Relaxed structures: Ag2InGaTe4

In Ag2InGaTe4, every Ag atom was replaced by Na or Au. Each began in the structure of Ag2InGaTe4, and the atoms and the lattice relaxed within its symmetry.

Ag2InGaTe4 (I-42m), relaxed in WC (GPAW):
{"group": "I-42m", "cell": {"a": 6.261, "c": 12.769}, "sites": [["Ag", "4d", 0, 0.5, 0.25], ["Ga", "2b", 0, 0, 0.5], ["In", "2a", 0, 0, 0], ["Te", "8i", 0.238, 0.238, 0.6262]]}

Ag2InGaTe4 (I-42m), relaxed in vdW-DF2 (VASP):
{"group": "I-42m", "cell": {"a": 6.58, "c": 13.564}, "sites": [["Ag", "4d", 0, 0.5, 0.25], ["Ga", "2b", 0, 0, 0.5], ["In", "2a", 0, 0, 0], ["Te", "8i", 0.2376, 0.2376, 0.624]]}

Na2InGaTe4 (I-42m), relaxed in r2SCAN (our DFT code):
{"group": "I-42m", "cell": {"a": 6.234, "c": 14.901}, "sites": [["Ga", "2b", 0, 0, 0.5], ["In", "2a", 0, 0, 0], ["Na", "4d", 0, 0.5, 0.25], ["Te", "8i", 0.2369, 0.2369, 0.6084]]}

Na2InGaTe4 (I-42m), relaxed in WC (GPAW):
{"group": "I-42m", "cell": {"a": 6.167, "c": 14.976}, "sites": [["Ga", "2b", 0, 0, 0.5], ["In", "2a", 0, 0, 0], ["Na", "4d", 0, 0.5, 0.25], ["Te", "8i", 0.2375, 0.2375, 0.608]]}

Na2InGaTe4 (I-42m), relaxed in vdW-DF2 (VASP):
{"group": "I-42m", "cell": {"a": 6.495, "c": 14.943}, "sites": [["Ga", "2b", 0, 0, 0.5], ["In", "2a", 0, 0, 0], ["Na", "4d", 0, 0.5, 0.25], ["Te", "8i", 0.237, 0.237, 0.6127]]}

Na2InGaTe4 (I-42m), relaxed in HISS (our DFT code):
{"group": "I-42m", "cell": {"a": 6.191, "c": 14.942}, "sites": [["Ga", "2b", 0, 0, 0.5], ["In", "2a", 0, 0, 0], ["Na", "4d", 0, 0.5, 0.25], ["Te", "8i", 0.2374, 0.2374, 0.6069]]}

Au2InGaTe4 (I-42m), relaxed in WC (GPAW):
{"group": "I-42m", "cell": {"a": 6.301, "c": 12.531}, "sites": [["Au", "4d", 0, 0.5, 0.25], ["Ga", "2b", 0, 0, 0.5], ["In", "2a", 0, 0, 0], ["Te", "8i", 0.2383, 0.2383, 0.6287]]}

Au2InGaTe4 (I-42m), relaxed in vdW-DF2 (VASP):
{"group": "I-42m", "cell": {"a": 6.633, "c": 13.255}, "sites": [["Au", "4d", 0, 0.5, 0.25], ["Ga", "2b", 0, 0, 0.5], ["In", "2a", 0, 0, 0], ["Te", "8i", 0.2379, 0.2379, 0.6276]]}

Au2InGaTe4 (I-42m), relaxed in HISS (our DFT code):
{"group": "I-42m", "cell": {"a": 6.264, "c": 12.67}, "sites": [["Au", "4d", 0, 0.5, 0.25], ["Ga", "2b", 0, 0, 0.5], ["In", "2a", 0, 0, 0], ["Te", "8i", 0.2379, 0.2379, 0.6256]]}

Au2InGaTe4 (I-42m), held on the lattice of Ag2InGaTe4, relaxed in r2SCAN (our DFT code):
{"group": "I-42m", "cell": {"a": 6.29, "c": 13.076}, "sites": [["Au", "4d", 0, 0.5, 0.25], ["Ga", "2b", 0, 0, 0.5], ["In", "2a", 0, 0, 0], ["Te", "8i", 0.2376, 0.2376, 0.627]]}

Au2InGaTe4 (I-42m), held on the lattice of Ag2InGaTe4, relaxed in WC (GPAW):
{"group": "I-42m", "cell": {"a": 6.261, "c": 12.769}, "sites": [["Au", "4d", 0, 0.5, 0.25], ["Ga", "2b", 0, 0, 0.5], ["In", "2a", 0, 0, 0], ["Te", "8i", 0.2383, 0.2383, 0.6285]]}

Au2InGaTe4 (I-42m), held on the lattice of Ag2InGaTe4, relaxed in vdW-DF2 (VASP):
{"group": "I-42m", "cell": {"a": 6.58, "c": 13.564}, "sites": [["Au", "4d", 0, 0.5, 0.25], ["Ga", "2b", 0, 0, 0.5], ["In", "2a", 0, 0, 0], ["Te", "8i", 0.2381, 0.2381, 0.6271]]}

Au2InGaTe4 (I-42m), held on the lattice of Ag2InGaTe4, relaxed in HISS (our DFT code):
{"group": "I-42m", "cell": {"a": 6.242, "c": 13.138}, "sites": [["Au", "4d", 0, 0.5, 0.25], ["Ga", "2b", 0, 0, 0.5], ["In", "2a", 0, 0, 0], ["Te", "8i", 0.2381, 0.2381, 0.6248]]}
